Relaxed structures: Cu3PSe4

In Cu3PSe4, one Cu atom in 12 (site 1 of 2) was replaced by Ti or V. All runs used one cell of 32 atoms, in which the atoms and the lattice relaxed.

Cu3PSe4 (Pmn21), relaxed in r2SCAN+D3(BJ)-ATM:
{"group": "Pmn2_1", "cell": {"a": 7.636, "b": 6.635, "c": 6.351}, "sites": [["Cu", "2a", 0, 0.1538, 0.0024], ["Cu", "4b", 0.2464, 0.3241, 0.5131], ["P", "2a", 0, 0.8275, 0.5035], ["Se", "2a", 0, 0.1457, 0.379], ["Se", "2a", 0, 0.8213, 0.8603], ["Se", "4b", 0.2432, 0.6636, 0.3856]]}

Ti substituting for Cu (site 1 of 2) in Cu3PSe4 (Pmn21), 1 in 12, relaxed in r2SCAN:
32
Lattice="0 6.6099 -6.5108 0 -6.6763 -6.5811 -7.7264 -0.0332 -6.546" pbc="T T T"
Se -5.741 -2.361 -13.907
Se -3.88 0.935 -13.892
P -3.938 -1.187 -13.076
Cu -5.813 2.127 -13.098
Cu -5.679 -4.558 -12.875
Se -3.903 -1.187 -10.773
Se -5.86 2.168 -10.719
Se -3.823 5.456 -10.738
Se -5.796 -4.427 -10.483
Se 0 -1.094 -10.384
Se -1.93 2.216 -10.447
Cu -3.772 -5.643 -9.8
Cu -2.023 -2.297 -9.78
Cu -5.899 -2.116 -9.835
Cu -3.954 1 -9.765
P 0 1.181 -9.76
Cu -1.827 4.527 -9.8
Cu -5.704 4.346 -9.745
Se 0 1.089 -7.497
Se -5.816 -2.253 -7.445
Se -1.986 -2.328 -7.361
Se -1.91 4.39 -7.41
Se -3.847 0.968 -7.346
Se 0 -5.603 -6.874
Cu 0 -1.15 -6.657
Cu -1.914 2.16 -6.552
P -3.789 -1.154 -6.53
Cu -2.048 -4.525 -6.329
Ti 0 5.451 -6.288
Se 0 -0.925 -4.275
Se -1.867 2.201 -4.173
P 0 1.139 -3.289

Ti substituting for Cu (site 1 of 2) in Cu3PSe4 (Pmn21), 1 in 12, relaxed in PBEsol:
32
Lattice="0 6.5443 -6.4473 0 -6.6183 -6.5253 -7.6725 -0.037 -6.4863" pbc="T T T"
Se -5.734 -2.36 -13.796
Se -3.853 0.941 -13.773
P -3.907 -1.196 -12.965
Cu -5.772 2.107 -12.972
Cu -5.652 -4.533 -12.782
Se -3.869 -1.163 -10.651
Se -5.807 2.148 -10.615
Se -3.804 5.418 -10.612
Se -5.73 -4.377 -10.415
Se -1.942 2.204 -10.376
Se 0 -1.105 -10.246
Cu -5.847 -2.103 -9.769
Cu -3.756 -5.577 -9.712
Cu -2.012 -2.274 -9.702
Cu -3.917 1.004 -9.673
P 0 1.175 -9.679
Cu -5.66 4.308 -9.663
Cu -1.826 4.478 -9.73
Se -5.762 -2.241 -7.401
Se 0 1.087 -7.403
Se -1.91 4.34 -7.362
Se -1.939 -2.323 -7.31
Se -3.819 0.978 -7.287
Se 0 -5.62 -6.797
Cu 0 -1.134 -6.591
P -3.766 -1.159 -6.479
Cu -1.901 2.144 -6.486
Cu -2.02 -4.496 -6.296
Ti 0 5.316 -6.18
Se 0 -0.925 -4.226
Se -1.866 2.185 -4.128
P 0 1.132 -3.214

Ti substituting for Cu (site 1 of 2) in Cu3PSe4 (Pmn21), 1 in 12, relaxed in r2SCAN+D3(BJ)-ATM:
32
Lattice="0 6.5747 -6.4844 0 -6.6424 -6.5561 -7.6832 -0.0339 -6.5202" pbc="T T T"
Se -5.713 -2.358 -13.855
Se -3.857 0.928 -13.844
P -3.916 -1.187 -13.028
Cu -5.776 2.117 -13.045
Cu -5.646 -4.541 -12.825
Se -3.878 -1.18 -10.734
Se -5.825 2.159 -10.677
Se -3.805 5.429 -10.698
Se -5.759 -4.401 -10.444
Se -1.924 2.208 -10.409
Se 0 -1.089 -10.329
Cu -3.753 -5.612 -9.764
Cu -5.865 -2.103 -9.799
Cu -1.818 4.506 -9.763
Cu -2.014 -2.285 -9.738
Cu -3.93 0.997 -9.728
P 0 1.176 -9.72
Cu -5.67 4.324 -9.703
Se 0 1.085 -7.464
Se -5.775 -2.241 -7.421
Se -1.908 4.367 -7.385
Se -1.97 -2.324 -7.335
Se -3.826 0.962 -7.324
Se 0 -5.587 -6.846
Cu 0 -1.147 -6.632
P -3.768 -1.153 -6.508
Cu -1.907 2.15 -6.525
Cu -2.037 -4.507 -6.304
Ti 0 5.406 -6.249
Se 0 -0.917 -4.259
Se -1.859 2.193 -4.157
P 0 1.137 -3.267

V substituting for Cu (site 1 of 2) in Cu3PSe4 (Pmn21), 1 in 12, relaxed in r2SCAN:
32
Lattice="0 6.5984 -6.4819 0 -6.6785 -6.5662 -7.7196 -0.04 -6.5241" pbc="T T T"
Se -5.73 -2.371 -13.864
Se -3.894 0.926 -13.829
P -3.908 -1.215 -13.022
Cu -5.829 2.119 -13.039
Cu -5.661 -4.584 -12.843
Se -3.902 -1.197 -10.714
Se -5.857 2.149 -10.661
Se -3.817 5.442 -10.672
Se -5.797 -4.432 -10.456
Se 0 -1.123 -10.459
Se -1.923 2.206 -10.414
Cu -3.782 -5.648 -9.762
Cu -5.895 -2.127 -9.797
Cu -1.824 4.512 -9.755
Cu -2.009 -2.304 -9.75
Cu -3.937 0.99 -9.72
P 0 1.162 -9.732
Cu -5.711 4.334 -9.708
Se 0 1.064 -7.477
Se -5.978 -2.234 -7.409
Se -1.742 4.405 -7.367
Se -1.99 -2.331 -7.34
Se -3.826 0.966 -7.305
Se 0 -5.597 -6.878
Cu 0 -1.173 -6.66
P -3.811 -1.175 -6.498
Cu -1.89 2.159 -6.515
Cu -2.059 -4.544 -6.319
V 0 5.513 -6.283
Se 0 -0.941 -4.278
Se -1.863 2.189 -4.137
P 0 1.107 -3.283

V substituting for Cu (site 1 of 2) in Cu3PSe4 (Pmn21), 1 in 12, relaxed in PBEsol:
32
Lattice="0 6.5452 -6.4197 0 -6.6268 -6.5054 -7.6644 -0.0408 -6.4625" pbc="T T T"
Se -5.719 -2.363 -13.739
Se -3.864 0.933 -13.709
P -3.872 -1.221 -12.908
Cu -5.78 2.098 -12.913
Cu -5.62 -4.546 -12.735
Se -3.865 -1.181 -10.589
Se -5.8 2.134 -10.557
Se -3.799 5.405 -10.546
Se -5.731 -4.386 -10.372
Se 0 -1.138 -10.349
Se -1.934 2.2 -10.329
Cu -3.762 -5.596 -9.673
Cu -1.995 -2.287 -9.657
Cu -5.843 -2.112 -9.716
P 0 1.15 -9.65
Cu -1.821 4.474 -9.673
Cu -3.903 0.99 -9.63
Cu -5.669 4.299 -9.614
Se -5.932 -2.228 -7.351
Se 0 1.066 -7.382
Se -1.945 -2.322 -7.276
Se -1.733 4.358 -7.308
Se -3.8 0.974 -7.247
Se 0 -5.567 -6.81
Cu 0 -1.149 -6.591
Cu -1.885 2.139 -6.451
P -3.793 -1.181 -6.446
Cu -2.044 -4.505 -6.272
V 0 5.444 -6.211
Se 0 -0.948 -4.229
Se -1.864 2.175 -4.094
P 0 1.1 -3.22

V substituting for Cu (site 1 of 2) in Cu3PSe4 (Pmn21), 1 in 12, relaxed in r2SCAN+D3(BJ)-ATM:
32
Lattice="0 6.5631 -6.4556 0 -6.645 -6.5418 -7.6755 -0.041 -6.4987" pbc="T T T"
Se -5.698 -2.369 -13.813
Se -3.871 0.918 -13.782
P -3.884 -1.215 -12.975
Cu -5.792 2.107 -12.988
Cu -5.624 -4.565 -12.791
Se -3.876 -1.192 -10.677
Se -5.822 2.138 -10.62
Se -3.799 5.412 -10.634
Se -5.759 -4.408 -10.416
Se 0 -1.113 -10.404
Se -1.916 2.196 -10.373
Cu -5.859 -2.114 -9.757
Cu -3.76 -5.619 -9.727
Cu -1.997 -2.293 -9.71
Cu -3.915 0.985 -9.684
P 0 1.156 -9.693
Cu -5.679 4.311 -9.667
Cu -1.817 4.49 -9.714
Se -5.936 -2.221 -7.382
Se 0 1.057 -7.445
Se -1.978 -2.328 -7.314
Se -3.805 0.959 -7.284
Se -1.74 4.383 -7.339
Se 0 -5.568 -6.854
Cu 0 -1.173 -6.635
P -3.792 -1.174 -6.476
Cu -1.884 2.148 -6.489
Cu -2.051 -4.524 -6.293
V 0 5.481 -6.249
Se 0 -0.94 -4.264
Se -1.853 2.179 -4.121
P 0 1.099 -3.264

V substituting for Cu (site 1 of 2) in Cu3PSe4 (Pmn21), 1 in 12, relaxed in HSE06:
32
Lattice="0 6.6616 -6.5472 0 -6.7247 -6.6143 -7.6728 -0.0315 -6.5808" pbc="T T T"
Se -5.599 -2.386 -13.962
Se -3.855 0.87 -13.979
P -3.831 -1.217 -13.158
Cu -5.774 2.152 -13.168
Cu -5.591 -4.625 -12.904
Se -3.857 -1.227 -10.902
Se -3.816 5.466 -10.868
Se -5.854 2.18 -10.768
Se -5.793 -4.452 -10.503
Se 0 -1.003 -10.471
Se -1.879 2.242 -10.47
Cu -3.737 -5.724 -9.888
Cu -5.881 -2.099 -9.865
Cu -3.936 0.97 -9.855
Cu -1.998 -2.331 -9.818
P 0 1.206 -9.809
Cu -5.674 4.362 -9.785
Cu -1.792 4.594 -9.831
Se 0 1.097 -7.582
Se -2.074 -2.355 -7.381
Se -5.879 -2.185 -7.415
Se -3.818 0.902 -7.398
Se -1.794 4.509 -7.381
Se 0 -5.643 -6.93
Cu 0 -1.169 -6.738
P -3.842 -1.186 -6.577
Cu -1.899 2.183 -6.587
Cu -2.082 -4.594 -6.324
V 0 5.624 -6.277
Se 0 -0.887 -4.327
Se -1.819 2.212 -4.187
P 0 1.132 -3.323

V substituting for Cu (site 1 of 2) in Cu3PSe4 (Pmn21), 1 in 12, relaxed in HISS:
32
Lattice="0 6.6355 -6.5543 0 -6.7022 -6.6254 -7.6306 -0.0333 -6.5899" pbc="T T T"
Se -5.537 -2.38 -13.973
Se -3.81 0.835 -14.015
P -3.793 -1.219 -13.195
Cu -5.706 2.133 -13.196
Cu -5.558 -4.604 -12.906
Se -3.812 -1.238 -10.967
Se -3.818 5.431 -10.931
Se -5.83 2.163 -10.803
Se -5.767 -4.447 -10.507
Se -1.864 2.222 -10.471
Se 0 -0.982 -10.407
Cu -3.707 -5.717 -9.926
Cu -5.831 -2.09 -9.879
Cu -3.923 0.952 -9.89
Cu -1.995 -2.35 -9.817
P 0 1.198 -9.804
Cu -5.636 4.319 -9.781
Cu -1.8 4.579 -9.843
Se 0 1.122 -7.592
Se -2.093 -2.347 -7.384
Se -5.745 -2.171 -7.419
Se -3.82 0.868 -7.426
Se -1.885 4.498 -7.383
Se 0 -5.588 -6.944
Cu 0 -1.14 -6.725
P -3.837 -1.186 -6.605
Cu -1.924 2.166 -6.607
Cu -2.073 -4.571 -6.316
V 0 5.643 -6.234
Se 0 -0.889 -4.32
Se -1.801 2.196 -4.213
P 0 1.129 -3.351
